Tetragonal Ta8Rh2GaSn from first principles

This crystal was built from Ta4CoGa (I422) by replacing Co by Rh, then replacing 50% of the Ga by Sn in an ordered pattern.

Method
The geometry is from r2SCAN (our DFT code, 500 eV cutoff) under symmetry constraints. Single-point runs followed with the hybrid HSEsol+SOC (our DFT code). Values from the hybrid HSE06 (our DFT code) and PBEsol (our DFT code) follow a separate relaxation.

Computing times, on virtual CPUs of a shared AMD EPYC server
Method | k-points | One run
r2SCAN (our DFT code) | 7×6×6 | 1.8 min on 1 CPU
r2SCAN (VASP) | 7×6×6 | not given
PBEsol (our DFT code) | 7×6×6 | 62 s on 1 CPU
r2SCAN+rVV10 (our DFT code) | 7×6×6 | 97 s on 1 CPU
HSEsol+SOC (our DFT code) | 7×6×6 | 6.9 min on 16 CPUs
HSE06 (our DFT code) | 7×6×6 | 2.5 min on 12 CPUs
One run is the wall time to compute the 12-atom cell from scratch, at fixed geometry with those k-points, plus any analysis of its bands, orbitals and charges, which differs between methods.

HSE06 tends to make a metal's bands too wide and its moments too large, so a GGA is often nearer to measurement. HSEsol+SOC tends to make a metal's bands too wide and its moments too large, so a GGA is often nearer to measurement. HSEsol is HSE06's screened hybrid on PBEsol in place of PBE. The density of states is a broadened average over interpolated bands, and can be 20% or more from the value at the Fermi level itself.

Properties
Formation energy (eV/atom): r2SCAN gives −0.155, HSE06 gives −0.231, PBEsol gives −0.136
Volume per atom (Å³): r2SCAN gives 17.56, HSE06 gives 17.52, PBEsol gives 17.26
Bulk modulus (GPa): PBEsol gives 211
Density of states within 0.4 eV of E_F (states/eV per atom): r2SCAN gives 0.82, HSE06 gives 0.69, PBEsol gives 0.86, HSEsol+SOC gives 0.68
Shear modulus (GPa): PBEsol gives 60
Debye temperature from elasticity (K): PBEsol gives 261

It has no band gap in r2SCAN, and the states at the Fermi level are mainly Ta d. It has none in HSEsol+SOC or HSE06 either.

Stability
At 0 K, PBEsol finds no imaginary vibration at the zone centre.

Structure
data_Ta8Rh2GaSn
_symmetry_space_group_name_H-M 'P422'
_symmetry_Int_Tables_number 89
_cell_length_a 6.37
_cell_length_b 6.37
_cell_length_c 5.194
_cell_angle_alpha 90
_cell_angle_beta 90
_cell_angle_gamma 90
loop_
_atom_site_label
_atom_site_fract_x
_atom_site_fract_y
_atom_site_fract_z
Rh1 0 0 0
Rh2 0.5 0.5 0.5
Sn1 0 0 0.5
Ga1 0.5 0.5 0
Ta1 0.3537 0.1621 0.238